Relaxed structures: HfPt3Se6Te2

In HfPt3Se6Te2, every Hf atom was replaced by Ti, Zr or Nb. Each began in the structure of HfPt3Se6Te2, and the atoms and the lattice relaxed within its symmetry.

HfPt3Se6Te2 (P3m1), relaxed in rev-vdW-DF2 (VASP):
{"group": "P3m1", "cell": {"a": 3.838, "c": 21.757}, "sites": [["Hf", "1a", 0, 0, 0.2471], ["Pt", "1a", 0, 0, 0.5229], ["Pt", "1a", 0, 0, 0.7473], ["Pt", "1a", 0, 0, 0.9865], ["Se", "1b", "1/3", "2/3", 0.0471], ["Se", "1b", "1/3", "2/3", 0.3186], ["Se", "1b", "1/3", "2/3", 0.5829], ["Se", "1b", "1/3", "2/3", 0.8053], ["Se", "1c", "2/3", "1/3", 0.1766], ["Se", "1c", "2/3", "1/3", 0.6888], ["Te", "1c", "2/3", "1/3", 0.4561], ["Te", "1c", "2/3", "1/3", 0.9209]]}

HfPt3Se6Te2 (P3m1), relaxed in SCAN+rVV10 (VASP):
{"group": "P3m1", "cell": {"a": 3.788, "c": 22.489}, "sites": [["Hf", "1a", 0, 0, 0.247], ["Pt", "1a", 0, 0, 0.5204], ["Pt", "1a", 0, 0, 0.7462], ["Pt", "1a", 0, 0, 0.9894], ["Se", "1b", "1/3", "2/3", 0.0475], ["Se", "1b", "1/3", "2/3", 0.3158], ["Se", "1b", "1/3", "2/3", 0.5776], ["Se", "1b", "1/3", "2/3", 0.8014], ["Se", "1c", "2/3", "1/3", 0.1792], ["Se", "1c", "2/3", "1/3", 0.6907], ["Te", "1c", "2/3", "1/3", 0.4573], ["Te", "1c", "2/3", "1/3", 0.9274]]}

TiPt3Se6Te2 (P3m1), spin-polarized, relaxed in rev-vdW-DF2 (VASP):
{"group": "P3m1", "cell": {"a": 3.812, "c": 21.249}, "sites": [["Pt", "1a", 0, 0, 0.5142], ["Pt", "1a", 0, 0, 0.7461], ["Pt", "1a", 0, 0, 0.9952], ["Se", "1b", "1/3", "2/3", 0.0578], ["Se", "1b", "1/3", "2/3", 0.3164], ["Se", "1b", "1/3", "2/3", 0.5763], ["Se", "1b", "1/3", "2/3", 0.8061], ["Se", "1c", "2/3", "1/3", 0.1816], ["Se", "1c", "2/3", "1/3", 0.6856], ["Te", "1c", "2/3", "1/3", 0.4452], ["Te", "1c", "2/3", "1/3", 0.9271], ["Ti", "1a", 0, 0, 0.2483]]}

TiPt3Se6Te2 (P3m1), spin-polarized, relaxed in SCAN+rVV10 (VASP):
{"group": "P3m1", "cell": {"a": 3.765, "c": 21.996}, "sites": [["Pt", "1a", 0, 0, 0.513], ["Pt", "1a", 0, 0, 0.7451], ["Pt", "1a", 0, 0, 0.997], ["Se", "1b", "1/3", "2/3", 0.0566], ["Se", "1b", "1/3", "2/3", 0.3139], ["Se", "1b", "1/3", "2/3", 0.5721], ["Se", "1b", "1/3", "2/3", 0.8021], ["Se", "1c", "2/3", "1/3", 0.1834], ["Se", "1c", "2/3", "1/3", 0.688], ["Te", "1c", "2/3", "1/3", 0.448], ["Te", "1c", "2/3", "1/3", 0.9328], ["Ti", "1a", 0, 0, 0.2481]]}

ZrPt3Se6Te2 (P3m1), relaxed in rev-vdW-DF2 (VASP):
{"group": "P3m1", "cell": {"a": 3.846, "c": 21.599}, "sites": [["Pt", "1a", 0, 0, 0.5216], ["Pt", "1a", 0, 0, 0.7471], ["Pt", "1a", 0, 0, 0.9874], ["Se", "1b", "1/3", "2/3", 0.0483], ["Se", "1b", "1/3", "2/3", 0.3211], ["Se", "1b", "1/3", "2/3", 0.5818], ["Se", "1b", "1/3", "2/3", 0.8053], ["Se", "1c", "2/3", "1/3", 0.1754], ["Se", "1c", "2/3", "1/3", 0.6883], ["Te", "1c", "2/3", "1/3", 0.4545], ["Te", "1c", "2/3", "1/3", 0.9216], ["Zr", "1a", 0, 0, 0.2477]]}

ZrPt3Se6Te2 (P3m1), relaxed in SCAN+rVV10 (VASP):
{"group": "P3m1", "cell": {"a": 3.803, "c": 22.207}, "sites": [["Pt", "1a", 0, 0, 0.5205], ["Pt", "1a", 0, 0, 0.7463], ["Pt", "1a", 0, 0, 0.9881], ["Se", "1b", "1/3", "2/3", 0.0466], ["Se", "1b", "1/3", "2/3", 0.3195], ["Se", "1b", "1/3", "2/3", 0.5781], ["Se", "1b", "1/3", "2/3", 0.8018], ["Se", "1c", "2/3", "1/3", 0.1779], ["Se", "1c", "2/3", "1/3", 0.6904], ["Te", "1c", "2/3", "1/3", 0.457], ["Te", "1c", "2/3", "1/3", 0.9257], ["Zr", "1a", 0, 0, 0.2481]]}

NbPt3Se6Te2 (P3m1), relaxed in r2SCAN+D3(BJ) (VASP) (doubtful):
{"group": "P3m1", "cell": {"a": 3.758, "c": 22.203}, "sites": [["Nb", "1a", 0, 0, 0.2482], ["Pt", "1a", 0, 0, 0.5163], ["Pt", "1a", 0, 0, 0.7446], ["Pt", "1a", 0, 0, 0.9947], ["Se", "1b", "1/3", "2/3", 0.0549], ["Se", "1b", "1/3", "2/3", 0.3173], ["Se", "1b", "1/3", "2/3", 0.5759], ["Se", "1b", "1/3", "2/3", 0.8023], ["Se", "1c", "2/3", "1/3", 0.1796], ["Se", "1c", "2/3", "1/3", 0.6868], ["Te", "1c", "2/3", "1/3", 0.4501], ["Te", "1c", "2/3", "1/3", 0.9293]]}

NbPt3Se6Te2 (P3m1), relaxed in rev-vdW-DF2 (VASP):
{"group": "P3m1", "cell": {"a": 3.791, "c": 21.626}, "sites": [["Nb", "1a", 0, 0, 0.2476], ["Pt", "1a", 0, 0, 0.5172], ["Pt", "1a", 0, 0, 0.7464], ["Pt", "1a", 0, 0, 0.9931], ["Se", "1b", "1/3", "2/3", 0.0551], ["Se", "1b", "1/3", "2/3", 0.3189], ["Se", "1b", "1/3", "2/3", 0.5786], ["Se", "1b", "1/3", "2/3", 0.8058], ["Se", "1c", "2/3", "1/3", 0.1769], ["Se", "1c", "2/3", "1/3", 0.6864], ["Te", "1c", "2/3", "1/3", 0.4486], ["Te", "1c", "2/3", "1/3", 0.9255]]}

NbPt3Se6Te2 (P3m1), relaxed in SCAN+rVV10 (VASP):
{"group": "P3m1", "cell": {"a": 3.741, "c": 22.616}, "sites": [["Nb", "1a", 0, 0, 0.2491], ["Pt", "1a", 0, 0, 0.5145], ["Pt", "1a", 0, 0, 0.7425], ["Pt", "1a", 0, 0, 0.9973], ["Se", "1b", "1/3", "2/3", 0.0558], ["Se", "1b", "1/3", "2/3", 0.3173], ["Se", "1b", "1/3", "2/3", 0.5724], ["Se", "1b", "1/3", "2/3", 0.7987], ["Se", "1c", "2/3", "1/3", 0.1813], ["Se", "1c", "2/3", "1/3", 0.6866], ["Te", "1c", "2/3", "1/3", 0.4506], ["Te", "1c", "2/3", "1/3", 0.934]]}

TiPt3Se6Te2 (P3m1), held on the lattice of HfPt3Se6Te2, spin-polarized, relaxed in r2SCAN+D3(BJ) (VASP):
{"group": "P3m1", "cell": {"a": 3.808, "c": 22.196}, "sites": [["Pt", "1a", 0, 0, 0.5135], ["Pt", "1a", 0, 0, 0.7437], ["Pt", "1a", 0, 0, 0.9968], ["Se", "1b", "1/3", "2/3", 0.0561], ["Se", "1b", "1/3", "2/3", 0.3138], ["Se", "1b", "1/3", "2/3", 0.5723], ["Se", "1b", "1/3", "2/3", 0.8005], ["Se", "1c", "2/3", "1/3", 0.186], ["Se", "1c", "2/3", "1/3", 0.6868], ["Te", "1c", "2/3", "1/3", 0.4486], ["Te", "1c", "2/3", "1/3", 0.9325], ["Ti", "1a", 0, 0, 0.2492]]}

TiPt3Se6Te2 (P3m1), held on the lattice of HfPt3Se6Te2, spin-polarized, relaxed in rev-vdW-DF2 (VASP):
{"group": "P3m1", "cell": {"a": 3.838, "c": 21.754}, "sites": [["Pt", "1a", 0, 0, 0.5146], ["Pt", "1a", 0, 0, 0.7451], ["Pt", "1a", 0, 0, 0.9948], ["Se", "1b", "1/3", "2/3", 0.0557], ["Se", "1b", "1/3", "2/3", 0.3155], ["Se", "1b", "1/3", "2/3", 0.575], ["Se", "1b", "1/3", "2/3", 0.8035], ["Se", "1c", "2/3", "1/3", 0.1841], ["Se", "1c", "2/3", "1/3", 0.6864], ["Te", "1c", "2/3", "1/3", 0.4476], ["Te", "1c", "2/3", "1/3", 0.9286], ["Ti", "1a", 0, 0, 0.2491]]}

TiPt3Se6Te2 (P3m1), held on the lattice of HfPt3Se6Te2, spin-polarized, relaxed in SCAN+rVV10 (VASP):
{"group": "P3m1", "cell": {"a": 3.788, "c": 22.476}, "sites": [["Pt", "1a", 0, 0, 0.5116], ["Pt", "1a", 0, 0, 0.7397], ["Pt", "1a", 0, 0, 0.9982], ["Se", "1b", "1/3", "2/3", 0.0563], ["Se", "1b", "1/3", "2/3", 0.3176], ["Se", "1b", "1/3", "2/3", 0.5689], ["Se", "1b", "1/3", "2/3", 0.7952], ["Se", "1c", "2/3", "1/3", 0.1906], ["Se", "1c", "2/3", "1/3", 0.6843], ["Te", "1c", "2/3", "1/3", 0.4486], ["Te", "1c", "2/3", "1/3", 0.9356], ["Ti", "1a", 0, 0, 0.2535]]}
